Relaxed structures: Sr5Pt2Sn

In Sr5Pt2Sn, every Sr atom was replaced by Ca or Ba. Each began in the structure of Sr5Pt2Sn, and the atoms and the lattice relaxed within its symmetry.

Sr5Pt2Sn (I4/mcm), relaxed in PBEsol:
{"group": "I4/mcm", "cell": {"a": 8.153, "c": 15.147}, "sites": [["Pt", "8h", 0.1205, 0.3795, 0], ["Sn", "4a", 0, 0, 0.25], ["Sr", "4c", 0, 0, 0], ["Sr", "16l", 0.1717, 0.3283, 0.366]]}

Sr5Pt2Sn (I4/mcm), relaxed in HSE06:
{"group": "I4/mcm", "cell": {"a": 8.288, "c": 15.399}, "sites": [["Pt", "8h", 0.1197, 0.3803, 0], ["Sn", "4a", 0, 0, 0.25], ["Sr", "4c", 0, 0, 0], ["Sr", "16l", 0.1721, 0.3279, 0.366]]}

Ca5Pt2Sn (I4/mcm), relaxed in PBEsol:
{"group": "I4/mcm", "cell": {"a": 7.746, "c": 14.28}, "sites": [["Ca", "4c", 0, 0, 0], ["Ca", "16l", 0.1704, 0.3296, 0.3659], ["Pt", "8h", 0.1253, 0.3747, 0], ["Sn", "4a", 0, 0, 0.25]]}

Ca5Pt2Sn (I4/mcm), relaxed in HSE06:
{"group": "I4/mcm", "cell": {"a": 7.856, "c": 14.537}, "sites": [["Ca", "4c", 0, 0, 0], ["Ca", "16l", 0.1713, 0.3287, 0.366], ["Pt", "8h", 0.124, 0.376, 0], ["Sn", "4a", 0, 0, 0.25]]}

Ba5Pt2Sn (I4/mcm), relaxed in PBEsol:
{"group": "I4/mcm", "cell": {"a": 8.458, "c": 15.668}, "sites": [["Ba", "4c", 0, 0, 0], ["Ba", "16l", 0.1722, 0.3278, 0.3665], ["Pt", "8h", 0.1206, 0.3794, 0], ["Sn", "4a", 0, 0, 0.25]]}

Ba5Pt2Sn (I4/mcm), relaxed in HSE06:
{"group": "I4/mcm", "cell": {"a": 8.646, "c": 16.033}, "sites": [["Ba", "4c", 0, 0, 0], ["Ba", "16l", 0.173, 0.327, 0.3662], ["Pt", "8h", 0.1193, 0.3807, 0], ["Sn", "4a", 0, 0, 0.25]]}

Ca5Pt2Sn (I4/mcm), held on the lattice of Sr5Pt2Sn, relaxed in r2SCAN:
{"group": "I4/mcm", "cell": {"a": 8.251, "c": 15.363}, "sites": [["Ca", "4c", 0, 0, 0], ["Ca", "16l", 0.1769, 0.3231, 0.3749], ["Pt", "8h", 0.1193, 0.3807, 0], ["Sn", "4a", 0, 0, 0.25]]}

Ca5Pt2Sn (I4/mcm), held on the lattice of Sr5Pt2Sn, relaxed in PBEsol:
{"group": "I4/mcm", "cell": {"a": 8.153, "c": 15.148}, "sites": [["Ca", "4c", 0, 0, 0], ["Ca", "16l", 0.1744, 0.3256, 0.3742], ["Pt", "8h", 0.1204, 0.3796, 0], ["Sn", "4a", 0, 0, 0.25]]}

Ca5Pt2Sn (I4/mcm), held on the lattice of Sr5Pt2Sn, relaxed in HSE06:
{"group": "I4/mcm", "cell": {"a": 8.287, "c": 15.402}, "sites": [["Ca", "4c", 0, 0, 0], ["Ca", "16l", 0.1752, 0.3248, 0.3742], ["Pt", "8h", 0.1197, 0.3803, 0], ["Sn", "4a", 0, 0, 0.25]]}
